Relaxed structures: NiPt3S4

In NiPt3S4, every S atom was replaced by Se or Te. Each began in the structure of NiPt3S4, and the atoms and the lattice relaxed within its symmetry.

NiPt3S4 (Fmmm), relaxed in LDA (VASP):
{"group": "Fmmm", "cell": {"a": 6.672, "b": 6.909, "c": 11.981}, "sites": [["Ni", "4a", 0, 0, 0], ["Pt", "4b", 0, 0, 0.5], ["Pt", "8f", 0.25, 0.25, 0.25], ["S", "16n", 0.2403, 0, 0.123]]}

NiPt3S4 (Fmmm), relaxed in TM (VASP):
{"group": "Fmmm", "cell": {"a": 6.726, "b": 6.912, "c": 12.153}, "sites": [["Ni", "4a", 0, 0, 0], ["Pt", "4b", 0, 0, 0.5], ["Pt", "8f", 0.25, 0.25, 0.25], ["S", "16n", 0.2414, 0, 0.1231]]}

NiPt3Se4 (Fmmm), relaxed in PBEsol (GPAW):
{"group": "Fmmm", "cell": {"a": 7.096, "b": 7.301, "c": 12.676}, "sites": [["Ni", "4a", 0, 0, 0], ["Pt", "4b", 0, 0, 0.5], ["Pt", "8f", 0.25, 0.25, 0.25], ["Se", "16n", 0.241, 0, 0.1232]]}

NiPt3Te4 (Fmmm), relaxed in PBEsol (GPAW):
{"group": "Fmmm", "cell": {"a": 7.714, "b": 7.889, "c": 13.257}, "sites": [["Ni", "4a", 0, 0, 0], ["Pt", "4b", 0, 0, 0.5], ["Pt", "8f", 0.25, 0.25, 0.25], ["Te", "16n", 0.2415, 0, 0.1232]]}

NiPt3Te4 (Fmmm), relaxed in LDA (VASP):
{"group": "Fmmm", "cell": {"a": 7.65, "b": 7.839, "c": 13.263}, "sites": [["Ni", "4a", 0, 0, 0], ["Pt", "4b", 0, 0, 0.5], ["Pt", "8f", 0.25, 0.25, 0.25], ["Te", "16n", 0.2408, 0, 0.1232]]}

NiPt3Te4 (Fmmm), relaxed in TM (VASP):
{"group": "Fmmm", "cell": {"a": 7.676, "b": 7.836, "c": 13.403}, "sites": [["Ni", "4a", 0, 0, 0], ["Pt", "4b", 0, 0, 0.5], ["Pt", "8f", 0.25, 0.25, 0.25], ["Te", "16n", 0.2418, 0, 0.1232]]}

NiPt3Se4 (Fmmm), held on the lattice of NiPt3S4, relaxed in r2SCAN (VASP):
{"group": "Fmmm", "cell": {"a": 6.793, "b": 6.985, "c": 12.095}, "sites": [["Ni", "4a", 0, 0, 0], ["Pt", "4b", 0, 0, 0.5], ["Pt", "8f", 0.25, 0.25, 0.25], ["Se", "16n", 0.238, 0, 0.1225]]}

NiPt3Se4 (Fmmm), held on the lattice of NiPt3S4, relaxed in PBEsol (GPAW):
{"group": "Fmmm", "cell": {"a": 6.735, "b": 6.953, "c": 12.022}, "sites": [["Ni", "4a", 0, 0, 0], ["Pt", "4b", 0, 0, 0.5], ["Pt", "8f", 0.25, 0.25, 0.25], ["Se", "16n", 0.2373, 0, 0.1226]]}
